Relaxed structures: C4O2Se4

Biaxial strain was applied to C4O2Se4 in the (010) plane. Positive strain is tensile. The atoms and the rest of the lattice relaxed, so that the only stress is the imposed one.

C4O2Se4 (P21/c), relaxed in r2SCAN+D4 (our DFT code):
{"group": "P2_1/c", "cell": {"a": 4.058, "b": 11.95, "c": 7.927, "beta": 94.58}, "sites": [["C", "4e", 0.1338, 0.5758, 0.2257], ["C", "4e", 0.4993, 0.5513, 0.5353], ["O", "4e", 0.0413, 0.1098, 0.3921], ["Se", "4e", 0.2872, 0.6701, 0.415], ["Se", "4e", 0.2988, 0.0763, 0.7459]]}

C4O2Se4 (P21/c), -0.75% biaxial strain in the (010) plane, relaxed in HSE06+D3 (VASP):
{"group": "P2_1/c", "cell": {"a": 4.163, "b": 12.247, "c": 7.965, "beta": 95.93}, "sites": [["C", "4e", 0.1479, 0.5752, 0.2244], ["C", "4e", 0.4985, 0.0498, 0.9649], ["O", "4e", 0.0194, 0.1099, 0.3958], ["Se", "4e", 0.2957, 0.6658, 0.4138], ["Se", "4e", 0.2967, 0.0734, 0.746]]}

C4O2Se4 (P21/c), -0.75% biaxial strain in the (010) plane, relaxed in rVV10 (our DFT code):
{"group": "P2_1/c", "cell": {"a": 4.026, "b": 11.805, "c": 7.86, "beta": 94.29}, "sites": [["C", "4e", 0.1222, 0.5778, 0.2227], ["C", "4e", 0.4996, 0.5521, 0.536], ["O", "4e", 0.0612, 0.1125, 0.3948], ["Se", "4e", 0.2829, 0.6751, 0.4154], ["Se", "4e", 0.2973, 0.0782, 0.7399]]}

C4O2Se4 (P21/c), -0.75% biaxial strain in the (010) plane, relaxed in r2SCAN+D3(BJ) (our DFT code):
{"group": "P2_1/c", "cell": {"a": 4.011, "b": 11.984, "c": 7.829, "beta": 94.08}, "sites": [["C", "4e", 0.1341, 0.5756, 0.2233], ["C", "4e", 0.4996, 0.0512, 0.9646], ["O", "4e", 0.0427, 0.1097, 0.3951], ["Se", "4e", 0.2908, 0.67, 0.4134], ["Se", "4e", 0.2982, 0.0764, 0.7436]]}

C4O2Se4 (P21/c), -0.75% biaxial strain in the (010) plane, relaxed in r2SCAN+D4 (our DFT code):
{"group": "P2_1/c", "cell": {"a": 4.029, "b": 12.028, "c": 7.835, "beta": 94.14}, "sites": [["C", "4e", 0.1362, 0.5754, 0.2231], ["C", "4e", 0.4999, 0.051, 0.9645], ["O", "4e", 0.039, 0.1095, 0.3955], ["Se", "4e", 0.2909, 0.6693, 0.4136], ["Se", "4e", 0.2993, 0.076, 0.7437]]}

C4O2Se4 (P21/c), +0.75% biaxial strain in the (010) plane, relaxed in HSE06+D3 (VASP):
{"group": "P2_1/c", "cell": {"a": 4.226, "b": 12.15, "c": 8.085, "beta": 95.93}, "sites": [["C", "4e", 0.1488, 0.5757, 0.2288], ["C", "4e", 0.4989, 0.55, 0.5352], ["O", "4e", 0.0167, 0.1103, 0.3896], ["Se", "4e", 0.29, 0.6665, 0.4172], ["Se", "4e", 0.3018, 0.0735, 0.7489]]}

C4O2Se4 (P21/c), +0.75% biaxial strain in the (010) plane, relaxed in rVV10 (our DFT code):
{"group": "P2_1/c", "cell": {"a": 4.087, "b": 11.703, "c": 7.979, "beta": 94.29}, "sites": [["C", "4e", 0.1236, 0.5775, 0.2258], ["C", "4e", 0.496, 0.5523, 0.536], ["O", "4e", 0.0564, 0.1118, 0.3907], ["Se", "4e", 0.2749, 0.6754, 0.4177], ["Se", "4e", 0.3036, 0.0789, 0.7428]]}

C4O2Se4 (P21/c), +0.75% biaxial strain in the (010) plane, relaxed in r2SCAN+D3(BJ) (our DFT code):
{"group": "P2_1/c", "cell": {"a": 4.071, "b": 11.906, "c": 7.947, "beta": 94.08}, "sites": [["C", "4e", 0.1356, 0.5759, 0.2271], ["C", "4e", 0.4979, 0.5514, 0.5354], ["O", "4e", 0.0384, 0.1097, 0.3898], ["Se", "4e", 0.2855, 0.6705, 0.4162], ["Se", "4e", 0.3025, 0.0766, 0.7466]]}

C4O2Se4 (P21/c), +0.75% biaxial strain in the (010) plane, relaxed in r2SCAN+D4 (our DFT code):
{"group": "P2_1/c", "cell": {"a": 4.09, "b": 11.946, "c": 7.953, "beta": 94.14}, "sites": [["C", "4e", 0.1373, 0.5758, 0.2272], ["C", "4e", 0.498, 0.5512, 0.5354], ["O", "4e", 0.0354, 0.1097, 0.3899], ["Se", "4e", 0.2863, 0.6699, 0.4164], ["Se", "4e", 0.3029, 0.0762, 0.7468]]}

C4O2Se4 (P21/c), +1.5% biaxial strain in the (010) plane, relaxed in HSE06+D3 (VASP):
{"group": "P2_1/c", "cell": {"a": 4.258, "b": 12.101, "c": 8.145, "beta": 95.93}, "sites": [["C", "4e", 0.1493, 0.576, 0.2311], ["C", "4e", 0.4977, 0.5501, 0.5353], ["O", "4e", 0.0154, 0.1106, 0.3863], ["Se", "4e", 0.2874, 0.6669, 0.4189], ["Se", "4e", 0.3041, 0.0734, 0.7503]]}

C4O2Se4 (P21/c), +1.5% biaxial strain in the (010) plane, relaxed in rVV10 (our DFT code):
{"group": "P2_1/c", "cell": {"a": 4.117, "b": 11.645, "c": 8.038, "beta": 94.29}, "sites": [["C", "4e", 0.1239, 0.5775, 0.2276], ["C", "4e", 0.4943, 0.5525, 0.536], ["O", "4e", 0.0548, 0.1115, 0.3881], ["Se", "4e", 0.271, 0.6757, 0.4192], ["Se", "4e", 0.3063, 0.0793, 0.7442]]}

C4O2Se4 (P21/c), +1.5% biaxial strain in the (010) plane, relaxed in r2SCAN+D3(BJ) (our DFT code):
{"group": "P2_1/c", "cell": {"a": 4.101, "b": 11.861, "c": 8.006, "beta": 94.08}, "sites": [["C", "4e", 0.136, 0.5761, 0.2293], ["C", "4e", 0.4968, 0.5515, 0.5354], ["O", "4e", 0.0369, 0.1099, 0.3868], ["Se", "4e", 0.283, 0.6708, 0.4178], ["Se", "4e", 0.3045, 0.0766, 0.7482]]}

C4O2Se4 (P21/c), +1.5% biaxial strain in the (010) plane, relaxed in r2SCAN+D4 (our DFT code):
{"group": "P2_1/c", "cell": {"a": 4.12, "b": 11.9, "c": 8.013, "beta": 94.14}, "sites": [["C", "4e", 0.1376, 0.576, 0.2294], ["C", "4e", 0.497, 0.5513, 0.5354], ["O", "4e", 0.0341, 0.1098, 0.3867], ["Se", "4e", 0.2839, 0.6702, 0.418], ["Se", "4e", 0.3047, 0.0762, 0.7484]]}

C4O2Se4 (P21/c), +1.5% biaxial strain in the (010) plane, other dimensions held, relaxed in HSE06+D3 (VASP):
{"group": "P2_1/c", "cell": {"a": 4.258, "b": 12.2, "c": 8.145, "beta": 95.93}, "sites": [["C", "4e", 0.1517, 0.5758, 0.2305], ["C", "4e", 0.4982, 0.5497, 0.5352], ["O", "4e", 0.0116, 0.1103, 0.3872], ["Se", "4e", 0.2899, 0.6658, 0.4184], ["Se", "4e", 0.3043, 0.0727, 0.7502]]}

C4O2Se4 (P21/c), +1.5% biaxial strain in the (010) plane, other dimensions held, relaxed in rVV10 (our DFT code):
{"group": "P2_1/c", "cell": {"a": 4.117, "b": 11.754, "c": 8.038, "beta": 94.29}, "sites": [["C", "4e", 0.1277, 0.5773, 0.2266], ["C", "4e", 0.4953, 0.5521, 0.5358], ["O", "4e", 0.049, 0.1114, 0.3897], ["Se", "4e", 0.275, 0.6745, 0.4182], ["Se", "4e", 0.3058, 0.0786, 0.7444]]}

C4O2Se4 (P21/c), +1.5% biaxial strain in the (010) plane, other dimensions held, relaxed in r2SCAN+D3(BJ) (our DFT code):
{"group": "P2_1/c", "cell": {"a": 4.101, "b": 11.949, "c": 8.006, "beta": 94.08}, "sites": [["C", "4e", 0.1387, 0.5759, 0.2286], ["C", "4e", 0.4979, 0.5512, 0.5352], ["O", "4e", 0.0328, 0.1097, 0.3878], ["Se", "4e", 0.2866, 0.6699, 0.417], ["Se", "4e", 0.3035, 0.0761, 0.7484]]}

C4O2Se4 (P21/c), +1.5% biaxial strain in the (010) plane, other dimensions held, relaxed in r2SCAN+D4 (our DFT code):
{"group": "P2_1/c", "cell": {"a": 4.12, "b": 11.996, "c": 8.013, "beta": 94.14}, "sites": [["C", "4e", 0.1411, 0.5757, 0.2284], ["C", "4e", 0.4971, 0.5509, 0.5354], ["O", "4e", 0.0286, 0.1095, 0.3883], ["Se", "4e", 0.286, 0.6691, 0.4174], ["Se", "4e", 0.3056, 0.0757, 0.7482]]}
